Crystal record: TaRe2S4Se2 (Cm)

TaRe2S4Se2 was modelled from TaMo2S4Se2 (Cm; itself made from MoS2 by substitution) by replacing Mo by Re.

The geometry is from r2SCAN+D3(BJ) (our DFT code, 500 eV cutoff) under symmetry constraints. Values from the hybrid HSE06+D3(BJ) (our DFT code) and rVV10 (our DFT code) follow a separate relaxation.

Computing times, on virtual CPUs of a shared Intel Xeon server
Method | k-points | One run
r2SCAN+D3(BJ) (our DFT code) | 9×5×9 | 2.4 min on 2 CPUs
r2SCAN+D3(BJ) (VASP) | 9×5×9 | not given
rVV10 (our DFT code) | 9×5×9 | 2.9 min on 1 CPU
r2SCAN-L (VASP) | 9×5×9 | not given
r2SCAN+D3(BJ)-ATM (our DFT code) | 9×5×9 | 3.3 min on 1 CPU
HSE06+D3(BJ) (our DFT code) | 9×5×9 | 3.5 min on 8 CPUs
One run is the wall time to compute the 9-atom cell from scratch, at fixed geometry with those k-points, plus any analysis of its bands, orbitals and charges, which differs between methods.

The formation energy's elemental references include the S8 molecule. HSE06+D3(BJ) (our DFT code): In tests on layered crystals, this functional made a layer's own lattice about 1% too small, and put the layers about 3% too close. HSE06+D3(BJ) tends to make a metal's bands too wide and its moments too large, so a GGA is often nearer to measurement. The density of states is a broadened average over interpolated bands, and can be 20% or more from the value at the Fermi level itself.

The crystal is monoclinic (Cm). Its primitive cell in POSCAR format:
TaRe2S4Se2
1.0
0 3.2238 0
-1.8739 0 6.2571
8.4697 -1.6119 0.0103
S Se Re Ta
4 2 2 1
Direct
0.8047 0.2565 0.6094
0.1362 0.2344 0.2724
0.4741 0.2523 0.9482
0.4193 0.7614 0.8385
0.7473 0.7266 0.4946
0.0814 0.7455 0.1628
0.996 0.0058 0.992
0.672 0.0047 0.3439
0.3351 0.0068 0.6703

Formation energy (eV/atom): r2SCAN+D3(BJ) gives −0.767, HSE06+D3(BJ) gives −0.792, rVV10 gives −0.644
Volume per atom (Å³): r2SCAN+D3(BJ) gives 18.99, HSE06+D3(BJ) gives 17.65, rVV10 gives 19.66
Density of states at E_F (states/eV per atom): r2SCAN+D3(BJ) gives 0.35, HSE06+D3(BJ) gives 0.23, rVV10 gives 0.43

It has no band gap in r2SCAN+D3(BJ), and the states at the Fermi level are mainly Re d. It has none in HSE06+D3(BJ) either.